Crystal record: CaNdMn2O6 (Pmn21)

The starting structure is Materials Project mp-1227166.

Method
VASP relaxed the atoms and the lattice in PBE+U, with PBE PAW potentials (O, Ca_pv, Mn_pv, Nd_3), a 520 eV cutoff, Gaussian smearing of 0.05 eV, U = 3.9 eV on Mn d and 3×4×4 k-points along the computed cell's own vectors. r2SCAN was run once at that geometry, with no U, from the same starting spins. The spins are collinear and spin–orbit coupling is left out, so no moment has an orbital part. An atom's moment is the part within a sphere round it, so the atoms' moments needn't add up to the cell's. In a test, such moments on V to Ni lay typically 0.2 to 0.4 μB from measured ordered moments. In a test, a search of spin orders like the one below ended with antiparallel spins for three in four known antiferromagnets, and with parallel ones for seven in eight ferromagnets.

Computing times, on virtual CPUs of a shared server
Method | k-points | Work | Runs | Total CPU time
PBE+U (VASP) | 3×4×4 | 1 cell of 20 atoms, relaxed | 6 | 1.7 h
r2SCAN (VASP) | 3×4×4 | 1 cell of 20 atoms, fixed geometry | 1 | 36 min
A total includes any relaxation, mostly from another method's geometry, and further runs for band edges, spin states, other properties or references, whose cells and meshes can differ.

The 4f electrons of Nd are frozen in the core, as in Nd³⁺, so no computed moment includes theirs. By Hund's rules the free ion has 3.27 μB, from spin and orbit together, and a crystal's field can lower that. In a metal, r2SCAN tends to overstate moments. The PBE+U formation energy is against the pure elements, each relaxed by the same method but with no U on Mn. It includes the fitted corrections of Wang et al. (2021) that the Materials Project uses: −0.687 eV for each O and −1.668 eV for each Mn. In a test on known compounds, such values lay typically 0.05 eV per atom from measured enthalpies, and over 0.18 in one case of ten. It doesn't show whether the crystal is stable against other compounds.

Structure
The crystal is orthorhombic, Pmn21 (No. 31), with a = 7.653 Å, b = 5.537 Å, c = 5.436 Å. These and the sites are of the conventional cell, and the computed one has 20 atoms.

Element | Site | Position | Spin moment in PBE+U, without the 4f electrons of Nd (μB) | Spin moment in r2SCAN, without the 4f electrons of Nd (μB)
O | 2a | 0, 0.2708, 0.9208 | −0.06 | 0.00
O | 2a | 0, 0.7699, 0.5809 | −0.07 | 0.00
O | 4b | 0.2091, 0.4600, 0.2891 | −0.06 | 0.01
O | 4b | 0.2929, 0.0392, 0.7113 | −0.06 | 0.00
Ca | 2a | 0, 0.7029, 0.0095 | 0.01 | 0.01
Mn | 4b | 0.2496, 0.7478, 0.4995 | 3.61 | 3.38
Nd | 2a | 0, 0.2039, 0.4891 | 0.02 | 0.01

Results
Property | Method and value
Net spin moment of the 20-atom cell, without the 4f electrons of Nd | PBE+U gives 14.00 μB, r2SCAN gives 14.00 μB
Formation energy | PBE+U gives −2.762 eV/atom
Volume | PBE+U gives 11.52 Å³ per atom

In PBE+U the state given has parallel spins, and no gap or one of under 0.1 eV. Its spins started with sizes of 5 μB on Mn. The crystal was first relaxed from a start with parallel spins, and two other patterns of signs were then tried at that geometry. The first state is the one given. The nearest other had antiparallel spins that cancel, and lay 52 meV per atom of Mn above it. An order that wasn't tried may lie lower. The relaxation kept the symmetry of the atoms and their starting spins. Any distortions of under 0.02 Å were then averaged out.